Eu6Os8Zn15 (Fm-3m)

The starting structure is that of Tm6Zn23 (Fm-3m), with Tm replaced by Eu, and the Zn on one of its sites replaced by Os.

Method
VASP relaxed the atoms and the lattice in PBE+U, with PBE PAW potentials (Zn, Eu, Os), a 520 eV cutoff, Gaussian smearing of 0.1 eV, U = 6 eV on Eu f and 4×4×4 k-points along the computed cell's own vectors. The spins are collinear and spin–orbit coupling is left out, so no moment has an orbital part. An atom's moment is the part within a sphere round it, so the atoms' moments needn't add up to the cell's. In a test, a search of spin orders like the one below ended with antiparallel spins for three in four known antiferromagnets, and with parallel ones for seven in eight ferromagnets.

Computing times, on virtual CPUs of a shared Intel Xeon server
Method | k-points | Work | Runs | Total CPU time
PBE+U (VASP) | 4×4×4 | 1 cell of 29 atoms, relaxed | 4 | 47 h
A total includes any relaxation, mostly from another method's geometry, and further runs for band edges, spin states, other properties or references, whose cells and meshes can differ.

The PBE+U formation energy is against the pure elements, each relaxed by the same method, and has no fitted corrections. In a test on known compounds, such values lay typically 0.05 eV per atom from measured enthalpies, and over 0.18 in one case of ten.

Results
Property | Method and value
Net spin moment of the 29-atom cell | PBE+U gives 41.85 μB
Formation energy | PBE+U gives 0.085 eV/atom
Volume | PBE+U gives 18.67 Å³ per atom

In PBE+U the state given has parallel spins, and no gap or one of under 0.1 eV. Its spins started with sizes of 7 μB on Eu. The crystal was first relaxed from a start with parallel spins, and two other patterns of signs were then tried at that geometry. The first state is the one given. The nearest other had antiparallel spins that don't cancel, with a net moment of 27.88 μB for this cell, and lay 6 meV per atom of Eu above it. So small a difference leaves the true order open. The relaxation kept the symmetry of the atoms and their starting spins. Any distortions of under 0.02 Å were then averaged out.

As the formation energy is positive, the crystal is unstable against its elements in this method.

Structure
The crystal is cubic (Fm-3m). Its 29-atom cell in POSCAR format:
Eu6Os8Zn15
1.0
0 6.469 6.469
6.469 0 6.469
6.469 6.469 0
Zn Eu Os
15 6 8
Direct
0 0 0
0 0 0.5
0.5 0 0.5
0 0.5 0.5
0.5 0.5 0
0 0.5 0
0.5 0 0
0.8761 0.8761 0.3717
0.8761 0.3717 0.8761
0.3717 0.8761 0.8761
0.8761 0.8761 0.8761
0.1239 0.1239 0.6283
0.1239 0.6283 0.1239
0.6283 0.1239 0.1239
0.1239 0.1239 0.1239
0.7039 0.7039 0.2961
0.2961 0.7039 0.2961
0.7039 0.2961 0.2961
0.2961 0.2961 0.7039
0.7039 0.2961 0.7039
0.2961 0.7039 0.7039
0.6778 0.6778 0.9665
0.6778 0.9665 0.6778
0.9665 0.6778 0.6778
0.6778 0.6778 0.6778
0.3222 0.3222 0.0335
0.3222 0.0335 0.3222
0.0335 0.3222 0.3222
0.3222 0.3222 0.3222

Spin moments in μB, in the same order of atoms:
PBE+U: −0.01 0.00 0.00 0.00 0.00 0.00 0.00 0.00 0.00 0.00 0.00 0.00 0.00 0.00 0.00 6.71 6.71 6.71 6.71 6.71 6.71 −0.14 −0.14 −0.14 −0.14 −0.14 −0.14 −0.14 −0.14